Relaxed structures: As2S3

Hydrostatic pressure was applied to As2S3. The atoms and the lattice relaxed at each pressure.

As2S3 (P-1), relaxed in r2SCAN+D3(BJ) (VASP):
{"group": "P-1", "cell": {"a": 5.752, "b": 8.807, "c": 10.281, "alpha": 77.81, "beta": 75.59, "gamma": 89.91}, "sites": [["As", "2i", 0.0613, 0.137, 0.331], ["As", "2i", 0.187, 0.8265, 0.1632], ["As", "2i", 0.3761, 0.6756, 0.8347], ["As", "2i", 0.3957, 0.3623, 0.6718], ["S", "2i", 0.0601, 0.2766, 0.6257], ["S", "2i", 0.0982, 0.0795, 0.1213], ["S", "2i", 0.241, 0.3801, 0.2506], ["S", "2i", 0.2471, 0.4229, 0.8807], ["S", "2i", 0.3151, 0.7763, 0.6235], ["S", "2i", 0.498, 0.881, 0.2456]]}

As2S3 (P-1), relaxed in PBEsol+D3(BJ) (GPAW) (doubtful: it relaxed to a cell whose proportions differ from the given one's by over 8%):
{"group": "P-1", "cell": {"a": 5.755, "b": 8.038, "c": 9.528, "alpha": 78.75, "beta": 80.0, "gamma": 88.93}, "sites": [["As", "2i", 0.0589, 0.1289, 0.3475], ["As", "2i", 0.1701, 0.809, 0.156], ["As", "2i", 0.3909, 0.3755, 0.6687], ["As", "2i", 0.4134, 0.7055, 0.8369], ["S", "2i", 0.0473, 0.2831, 0.617], ["S", "2i", 0.0658, 0.0866, 0.1158], ["S", "2i", 0.2349, 0.3921, 0.2621], ["S", "2i", 0.2666, 0.4339, 0.8964], ["S", "2i", 0.3191, 0.7801, 0.6087], ["S", "2i", 0.4884, 0.8908, 0.2371]]}

As2S3 (P-1), at 0.5 GPa, relaxed in r2SCAN+D3(BJ) (VASP):
{"group": "P-1", "cell": {"a": 5.731, "b": 8.704, "c": 10.175, "alpha": 77.6, "beta": 75.45, "gamma": 89.94}, "sites": [["As", "2i", 0.0512, 0.1356, 0.3327], ["As", "2i", 0.1804, 0.824, 0.1626], ["As", "2i", 0.3864, 0.678, 0.8355], ["As", "2i", 0.404, 0.3644, 0.6707], ["S", "2i", 0.0673, 0.2795, 0.6232], ["S", "2i", 0.0884, 0.0792, 0.1203], ["S", "2i", 0.2312, 0.3819, 0.2499], ["S", "2i", 0.2528, 0.4231, 0.8827], ["S", "2i", 0.3276, 0.779, 0.6209], ["S", "2i", 0.4913, 0.8822, 0.245]]}

As2S3 (P-1), at 0.5 GPa, relaxed in rev-vdW-DF2 (VASP):
{"group": "P-1", "cell": {"a": 5.8, "b": 8.502, "c": 9.984, "alpha": 78.37, "beta": 77.94, "gamma": 89.57}, "sites": [["As", "2i", 0.051, 0.1327, 0.3401], ["As", "2i", 0.1732, 0.8182, 0.1586], ["As", "2i", 0.3989, 0.3681, 0.6699], ["As", "2i", 0.405, 0.6904, 0.8351], ["S", "2i", 0.0563, 0.2794, 0.6215], ["S", "2i", 0.076, 0.0832, 0.1182], ["S", "2i", 0.2271, 0.3864, 0.2572], ["S", "2i", 0.2644, 0.4284, 0.8888], ["S", "2i", 0.3276, 0.7791, 0.6146], ["S", "2i", 0.4891, 0.8866, 0.2413]]}

As2S3 (P-1), at 0.5 GPa, relaxed in PBEsol+D3(BJ) (GPAW) (doubtful: it relaxed to a cell whose proportions differ from the given one's by over 8%):
{"group": "P-1", "cell": {"a": 5.726, "b": 7.976, "c": 9.469, "alpha": 78.61, "beta": 79.87, "gamma": 88.87}, "sites": [["As", "2i", 0.0578, 0.1284, 0.3487], ["As", "2i", 0.1702, 0.8076, 0.1554], ["As", "2i", 0.3922, 0.3771, 0.6677], ["As", "2i", 0.4146, 0.7072, 0.838], ["S", "2i", 0.0472, 0.2847, 0.6153], ["S", "2i", 0.0646, 0.0872, 0.1152], ["S", "2i", 0.2332, 0.3941, 0.261], ["S", "2i", 0.265, 0.4341, 0.8975], ["S", "2i", 0.3232, 0.7821, 0.6073], ["S", "2i", 0.4894, 0.8918, 0.2358]]}

As2S3 (P-1), at 1 GPa, relaxed in r2SCAN+D3(BJ) (VASP):
{"group": "P-1", "cell": {"a": 5.716, "b": 8.616, "c": 10.01, "alpha": 77.31, "beta": 76.83, "gamma": 89.7}, "sites": [["As", "2i", 0.0638, 0.1332, 0.3355], ["As", "2i", 0.1887, 0.8243, 0.1596], ["As", "2i", 0.3839, 0.6821, 0.834], ["As", "2i", 0.3883, 0.3645, 0.6713], ["S", "2i", 0.0486, 0.2805, 0.6231], ["S", "2i", 0.0923, 0.0819, 0.119], ["S", "2i", 0.2395, 0.3823, 0.254], ["S", "2i", 0.2465, 0.4259, 0.8844], ["S", "2i", 0.3149, 0.7821, 0.617], ["S", "2i", 0.4945, 0.1153, 0.7598]]}

As2S3 (P-1), at 1 GPa, relaxed in rev-vdW-DF2 (VASP):
{"group": "P-1", "cell": {"a": 5.788, "b": 8.406, "c": 9.864, "alpha": 78.16, "beta": 78.67, "gamma": 89.34}, "sites": [["As", "2i", 0.0578, 0.1306, 0.3424], ["As", "2i", 0.1779, 0.817, 0.1568], ["As", "2i", 0.3902, 0.3699, 0.6699], ["As", "2i", 0.4046, 0.6947, 0.8346], ["S", "2i", 0.0465, 0.2813, 0.6206], ["S", "2i", 0.0779, 0.0849, 0.1172], ["S", "2i", 0.2319, 0.3872, 0.2596], ["S", "2i", 0.2603, 0.4309, 0.8905], ["S", "2i", 0.3216, 0.7818, 0.6118], ["S", "2i", 0.4968, 0.8879, 0.2382]]}

As2S3 (P-1), at 1 GPa, relaxed in PBEsol+D3(BJ) (GPAW) (doubtful: it relaxed to a cell whose proportions differ from the given one's by over 8%):
{"group": "P-1", "cell": {"a": 5.703, "b": 7.919, "c": 9.414, "alpha": 78.55, "beta": 79.9, "gamma": 88.77}, "sites": [["As", "2i", 0.0581, 0.1278, 0.3498], ["As", "2i", 0.1707, 0.8062, 0.1549], ["As", "2i", 0.3922, 0.379, 0.667], ["As", "2i", 0.4154, 0.7092, 0.8391], ["S", "2i", 0.046, 0.2861, 0.614], ["S", "2i", 0.0642, 0.088, 0.1148], ["S", "2i", 0.2329, 0.3955, 0.2606], ["S", "2i", 0.2635, 0.4348, 0.8984], ["S", "2i", 0.3252, 0.7838, 0.6063], ["S", "2i", 0.4909, 0.8923, 0.2347]]}

As2S3 (P-1), at 2 GPa, relaxed in r2SCAN+D3(BJ) (VASP):
{"group": "P-1", "cell": {"a": 5.686, "b": 8.465, "c": 9.834, "alpha": 77.08, "beta": 77.35, "gamma": 89.55}, "sites": [["As", "2i", 0.0637, 0.1313, 0.3384], ["As", "2i", 0.1894, 0.822, 0.1578], ["As", "2i", 0.3856, 0.3665, 0.6704], ["As", "2i", 0.3893, 0.6868, 0.834], ["S", "2i", 0.0438, 0.2832, 0.6206], ["S", "2i", 0.088, 0.0833, 0.1176], ["S", "2i", 0.2376, 0.3849, 0.2553], ["S", "2i", 0.2457, 0.4277, 0.8871], ["S", "2i", 0.3176, 0.7856, 0.6128], ["S", "2i", 0.4914, 0.1125, 0.7628]]}

As2S3 (P-1), at 2 GPa, relaxed in rev-vdW-DF2 (VASP):
{"group": "P-1", "cell": {"a": 5.751, "b": 8.26, "c": 9.714, "alpha": 77.94, "beta": 78.84, "gamma": 89.16}, "sites": [["As", "2i", 0.0582, 0.129, 0.3449], ["As", "2i", 0.1792, 0.8142, 0.1555], ["As", "2i", 0.3888, 0.373, 0.6686], ["As", "2i", 0.4073, 0.6991, 0.8359], ["S", "2i", 0.0433, 0.2841, 0.6176], ["S", "2i", 0.0758, 0.0864, 0.1158], ["S", "2i", 0.2314, 0.3904, 0.2594], ["S", "2i", 0.2573, 0.4324, 0.8931], ["S", "2i", 0.325, 0.7853, 0.6086], ["S", "2i", 0.4999, 0.8899, 0.2356]]}

As2S3 (P-1), at 2 GPa, relaxed in PBEsol+D3(BJ) (GPAW):
{"group": "P-1", "cell": {"a": 5.655, "b": 7.826, "c": 9.325, "alpha": 78.44, "beta": 79.85, "gamma": 88.63}, "sites": [["As", "2i", 0.058, 0.1268, 0.3516], ["As", "2i", 0.171, 0.804, 0.1541], ["As", "2i", 0.3934, 0.3822, 0.6655], ["As", "2i", 0.4167, 0.7124, 0.8412], ["S", "2i", 0.0448, 0.2882, 0.6117], ["S", "2i", 0.0634, 0.0893, 0.114], ["S", "2i", 0.2314, 0.3981, 0.2595], ["S", "2i", 0.2611, 0.4357, 0.9], ["S", "2i", 0.3299, 0.7866, 0.6046], ["S", "2i", 0.4932, 0.893, 0.2331]]}
